Relaxed structures from a DFT study of Y on Si's site in SiC (F-43m)

They can include metastable forms, forms that only their symmetry keeps from distorting, and reference structures, such as a clean host or a free molecule. Many lattices were held, and may come from another functional.

A supercell with the defect (32 C, 31 Si and 1 Y atoms, charge -1), relaxed in r2SCAN:
64
Lattice="0 8.7081 0 -8.7081 0 0 0 0 8.7081" pbc="T T T"
Si -4.354 0.001 0
Y 0 0.001 0
Si -6.5 2.21 0.029
Si -4.354 4.356 0
Si 0 4.356 0
Si -2.208 6.502 0.029
C -3.263 1.09 1.088
C -5.414 3.296 1.091
C -1.088 3.264 1.088
C -7.62 5.447 1.088
C -3.295 5.415 1.091
C -5.445 7.621 1.088
C -7.442 1.267 1.266
C -1.266 7.444 1.266
Si -6.5 0.031 2.208
Si -8.679 2.21 2.208
Si -4.351 2.182 2.18
Si -6.528 4.358 2.18
Si -2.18 4.353 2.18
Si -4.357 6.529 2.18
Si -0.029 6.502 2.208
Si -2.208 8.681 2.208
C -5.414 1.093 3.294
C -1.088 1.09 3.263
C -7.617 3.296 3.294
C -3.267 3.268 3.267
C -5.442 5.443 3.267
C -1.091 5.415 3.294
C -7.62 7.621 3.263
C -3.295 7.618 3.294
Si -4.354 0.001 4.354
Si 0 0.001 4.354
Si -6.528 2.182 4.357
Si -2.18 2.182 4.351
Si -4.354 4.356 4.354
Si 0 4.356 4.354
Si -6.528 6.529 4.351
Si -2.18 6.529 4.357
C -7.62 1.09 5.445
C -3.295 1.093 5.414
C -5.442 3.268 5.441
C -1.091 3.296 5.414
C -7.617 5.415 5.414
C -3.267 5.443 5.441
C -5.414 7.618 5.414
C -1.088 7.621 5.445
Si -2.208 0.031 6.5
Si -4.357 2.182 6.528
Si -0.029 2.21 6.5
Si -6.528 4.353 6.528
Si -2.18 4.358 6.528
Si -8.679 6.502 6.5
Si -4.351 6.529 6.528
Si -6.5 8.681 6.5
C -1.266 1.267 7.442
C -7.442 7.444 7.442
C -5.445 1.09 7.62
C -7.62 3.264 7.62
C -3.295 3.296 7.617
C -5.414 5.415 7.617
C -1.088 5.447 7.62
C -3.263 7.621 7.62
Si -2.208 2.21 8.679
Si -6.5 6.502 8.679

A supercell with the defect (108 C, 107 Si and 1 Y atoms, charge -1), relaxed in r2SCAN:
216
Lattice="0 13.0622 0 -13.0622 0 0 0 0 13.0622" pbc="T T T"
Si -8.712 0 0
Si -4.351 0 0
Si -10.847 2.215 0.032
Si -6.531 2.179 0
Si -8.689 4.373 0.002
Si 0 4.351 0
Si -10.884 6.531 0
Si -6.531 6.531 0
Si -2.179 6.531 0
Si -4.372 8.69 0.002
Si 0 8.712 0
Si -2.213 10.849 0.031
Si -6.531 10.884 0
C -7.619 1.09 1.09
C -3.265 1.088 1.088
C -9.752 3.31 1.094
C -5.446 3.27 1.091
C -1.088 3.263 1.088
C -11.972 5.443 1.09
C -3.27 5.446 1.091
C -7.609 5.454 1.091
C -9.793 7.616 1.091
C -5.453 7.609 1.091
C -1.09 7.619 1.09
C -11.974 9.797 1.088
C -7.617 9.792 1.091
C -3.309 9.754 1.093
C -9.799 11.974 1.088
C -5.443 11.972 1.09
C -11.788 1.274 1.276
C -1.271 11.792 1.271
Si -10.848 0.03 2.215
Si -6.531 0 2.179
Si -13.032 2.214 2.215
Si -8.699 2.186 2.186
Si -4.353 2.176 2.176
Si -10.877 4.363 2.186
Si -6.53 4.358 2.18
Si -2.176 4.353 2.176
Si -8.705 6.533 2.18
Si -4.357 6.53 2.18
Si 0 6.531 2.179
Si -10.886 8.709 2.176
Si -6.532 8.705 2.18
Si -2.185 8.7 2.185
Si -0.031 10.849 2.213
Si -8.709 10.886 2.176
Si -4.362 10.877 2.185
Si -2.213 13.031 2.213
C -9.752 1.093 3.31
C -5.446 1.091 3.27
C -1.088 1.088 3.265
C -11.969 3.31 3.31
C -7.613 3.273 3.273
C -3.267 3.266 3.267
C -9.789 5.449 3.273
C -5.443 5.443 3.269
C -1.091 5.446 3.27
C -11.972 7.616 3.27
C -7.619 7.619 3.269
C -3.273 7.613 3.273
C -9.796 9.795 3.267
C -5.449 9.79 3.273
C -1.093 9.754 3.309
C -11.974 11.974 3.265
C -7.617 11.971 3.27
C -3.309 11.969 3.309
Si -8.689 0.002 4.373
Si 0 0 4.351
Si -10.876 2.186 4.363
Si -6.53 2.18 4.357
Si -2.176 2.176 4.353
Si -13.061 4.373 4.373
Si -8.705 4.357 4.357
Si -4.354 4.354 4.354
Si -10.882 6.532 4.357
Si -6.531 6.531 4.355
Si -2.18 6.53 4.357
Si -8.708 8.708 4.354
Si -4.357 8.705 4.357
Si -0.002 8.69 4.372
Si -10.886 10.886 4.353
Si -6.532 10.882 4.357
Si -2.185 10.877 4.362
Si -4.372 13.06 4.372
C -11.972 1.09 5.444
C -3.27 1.091 5.446
C -9.79 3.273 5.45
C -5.443 3.269 5.443
C -1.091 3.27 5.446
C -7.618 5.444 5.445
C -3.269 5.443 5.443
C -9.793 7.619 5.443
C -5.445 7.618 5.445
C -11.972 9.792 5.446
C -7.619 9.793 5.443
C -3.273 9.79 5.449
C -9.793 11.971 5.446
C -1.09 11.972 5.443
C -7.609 1.091 5.454
C -11.971 5.453 5.454
C -1.091 7.609 5.453
C -5.453 11.971 5.453
Si -10.884 0 6.531
Si -6.531 0 6.531
Si -2.179 0 6.531
Si -8.705 2.18 6.532
Si -4.357 2.18 6.53
Si 0 2.179 6.531
Si -10.882 4.357 6.532
Si -6.531 4.356 6.531
Si -2.18 4.358 6.53
Si -8.707 6.531 6.531
Si -4.355 6.531 6.531
Si 0 6.531 6.531
Si -10.882 8.705 6.53
Si -6.531 8.707 6.531
Si -2.18 8.705 6.532
Si -8.705 10.882 6.53
Si -4.357 10.882 6.532
Si 0 10.884 6.531
C -9.793 1.091 7.617
C -5.454 1.091 7.609
C -1.09 1.09 7.619
C -11.972 3.269 7.617
C -7.62 3.269 7.62
C -3.273 3.273 7.613
C -9.793 5.443 7.62
C -5.445 5.444 7.618
C -1.091 5.454 7.609
C -11.971 7.608 7.609
C -7.618 7.617 7.618
C -3.269 7.619 7.619
C -9.789 9.789 7.613
C -5.443 9.793 7.619
C -1.091 9.792 7.617
C -11.972 11.972 7.619
C -7.609 11.971 7.609
C -3.27 11.971 7.617
Si -4.373 0.002 8.689
Si 0 0 8.712
Si -10.886 2.176 8.71
Si -6.532 2.18 8.705
Si -2.186 2.186 8.699
Si -8.708 4.354 8.708
Si -4.357 4.357 8.705
Si -0.002 4.373 8.689
Si -10.882 6.53 8.705
Si -6.531 6.531 8.707
Si -2.18 6.533 8.705
Si -13.061 8.689 8.689
Si -8.705 8.705 8.705
Si -4.354 8.708 8.708
Si -10.877 10.876 8.699
Si -6.53 10.882 8.705
Si -2.176 10.886 8.709
Si -8.689 13.06 8.689
C -11.975 1.087 9.799
C -7.617 1.091 9.793
C -3.31 1.093 9.752
C -9.796 3.266 9.796
C -5.45 3.273 9.79
C -1.094 3.31 9.752
C -11.972 5.445 9.793
C -7.62 5.443 9.793
C -3.273 5.449 9.789
C -9.79 7.613 9.79
C -5.443 7.619 9.793
C -1.091 7.616 9.793
C -11.969 9.752 9.752
C -7.613 9.789 9.789
C -3.267 9.795 9.796
C -9.752 11.969 9.752
C -5.446 11.971 9.793
C -1.088 11.974 9.799
Si -2.215 0.03 10.848
Si -0.032 2.215 10.847
Si -13.032 10.847 10.848
Si -10.847 13.03 10.847
Si -6.531 0 10.884
Si -8.71 2.176 10.886
Si -4.363 2.186 10.876
Si -10.886 4.353 10.886
Si -6.532 4.357 10.882
Si -2.186 4.363 10.877
Si -8.705 6.53 10.882
Si -4.357 6.532 10.882
Si 0 6.531 10.884
Si -10.876 8.699 10.876
Si -6.53 8.705 10.882
Si -2.176 8.709 10.886
Si -8.699 10.876 10.877
Si -4.353 10.886 10.886
C -1.276 1.274 11.788
C -11.788 11.786 11.788
C -9.799 1.087 11.975
C -5.444 1.09 11.972
C -11.975 3.263 11.975
C -7.617 3.269 11.972
C -3.31 3.31 11.969
C -9.793 5.445 11.972
C -1.09 5.443 11.972
C -5.454 5.453 11.971
C -11.972 7.619 11.972
C -7.609 7.608 11.971
C -3.27 7.616 11.972
C -9.752 9.752 11.969
C -5.446 9.792 11.972
C -1.088 9.797 11.974
C -7.619 11.972 11.972
C -3.265 11.974 11.974
Si -2.215 2.214 13.032
Si -10.848 10.847 13.032
Y -13.057 0.005 13.057
Si -4.373 4.373 13.061
Si -8.689 8.689 13.061

A supercell with the defect (32 C, 31 Si and 1 Y atoms, charge -1), relaxed in HSE06 with r2SCAN's correction to the forces for the k-mesh:
64
Lattice="0 8.6873 0 -8.6873 0 0 0 0 8.6873" pbc="T T T"
Y 0.001 0.001 -0.001
Si -6.483 2.204 0.027
Si -4.343 4.345 -0.001
Si -2.203 6.484 0.027
C -3.256 1.085 1.087
C -5.402 3.286 1.09
C -1.087 3.254 1.087
C -7.602 5.431 1.087
C -3.288 5.4 1.09
C -5.433 7.601 1.087
C -7.426 1.261 1.263
C -1.263 7.424 1.263
Si -6.483 0.03 2.203
Si -8.658 2.205 2.203
Si -4.34 2.176 2.174
Si -6.512 4.347 2.174
Si -2.174 4.342 2.174
Si -4.345 6.513 2.174
Si -0.027 6.484 2.203
Si -2.203 8.66 2.203
C -5.402 1.088 3.288
C -1.087 1.085 3.256
C -7.599 3.286 3.288
C -3.26 3.258 3.26
C -5.429 5.428 3.26
C -1.09 5.4 3.288
C -7.602 7.601 3.256
C -3.288 7.598 3.288
Si -8.686 0.001 4.343
Si -4.343 0.001 4.343
Si -6.512 2.176 4.345
Si -2.174 2.176 4.34
Si -4.343 4.345 4.343
Si 0.001 4.345 4.343
Si -6.512 6.513 4.34
Si -2.174 6.513 4.345
C -7.602 1.085 5.433
C -3.288 1.088 5.402
C -5.429 3.258 5.429
C -1.09 3.286 5.402
C -7.599 5.4 5.402
C -3.26 5.427 5.429
C -5.402 7.598 5.402
C -1.087 7.601 5.433
Si -2.203 0.03 6.483
Si -4.345 2.176 6.512
Si -0.027 2.204 6.483
Si -6.512 4.342 6.512
Si -2.174 4.347 6.512
Si -8.658 6.485 6.483
Si -4.34 6.513 6.512
Si -6.483 8.66 6.483
C -1.263 1.261 7.426
C -7.426 7.425 7.426
C -5.433 1.085 7.602
C -7.602 3.254 7.602
C -3.288 3.286 7.599
C -5.402 5.4 7.599
C -1.087 5.431 7.602
C -3.256 7.601 7.602
Si -4.343 0.001 8.686
Si -2.203 2.205 8.658
Si -8.686 4.345 8.686
Si -6.483 6.485 8.658

A supercell with the defect (32 C, 31 Si and 1 Y atoms, charge -1), relaxed in PBEsol with r2SCAN's correction to the forces for the k-mesh:
64
Lattice="0 8.7165 0 -8.7165 0 0 0 0 8.7165" pbc="T T T"
Si -4.358 0.001 -0.001
Si -6.505 2.211 0.024
Si 0.001 4.359 -0.001
Si -2.208 6.509 0.023
C -3.268 1.089 1.091
C -5.421 3.296 1.093
C -1.091 3.265 1.091
C -7.628 5.449 1.091
C -3.296 5.42 1.093
C -5.452 7.626 1.091
C -7.453 1.263 1.267
C -1.262 7.455 1.262
Si -6.506 0.024 2.209
Si -8.692 2.21 2.209
Si -4.356 2.183 2.181
Si -6.534 4.36 2.181
Si -2.181 4.358 2.181
Si -4.358 6.535 2.181
Si -0.023 6.509 2.208
Si -2.208 8.693 2.208
C -5.421 1.091 3.298
C -1.091 1.089 3.268
C -7.626 3.295 3.298
C -3.271 3.269 3.271
C -5.447 5.446 3.271
C -1.093 5.42 3.296
C -7.628 7.626 3.268
C -3.296 7.624 3.296
Si -4.357 0.001 4.357
Si 0.001 0.001 4.358
Si -6.534 2.183 4.359
Si -2.181 2.183 4.356
Si -8.715 4.359 4.357
Si -4.357 4.359 4.357
Si -6.534 6.535 4.356
Si -2.181 6.535 4.358
C -3.298 1.091 5.421
C -5.448 3.269 5.448
C -1.093 3.296 5.421
C -7.626 5.419 5.421
C -3.271 5.446 5.447
C -5.421 7.623 5.421
C -7.628 1.088 5.451
C -1.091 7.626 5.452
Si -2.209 0.024 6.506
Si -4.359 2.183 6.534
Si -0.024 2.211 6.505
Si -6.534 4.358 6.534
Si -2.181 4.36 6.534
Si -8.692 6.507 6.506
Si -4.356 6.535 6.534
Si -6.505 8.692 6.505
C -1.267 1.263 7.453
C -7.453 7.45 7.453
C -5.451 1.088 7.628
C -7.628 3.265 7.628
C -3.298 3.295 7.626
C -5.421 5.419 7.626
C -1.091 5.449 7.628
C -3.268 7.626 7.628
Y -8.711 0.005 8.711
Si -2.209 2.21 8.692
Si -4.357 4.359 8.715
Si -6.506 6.507 8.692
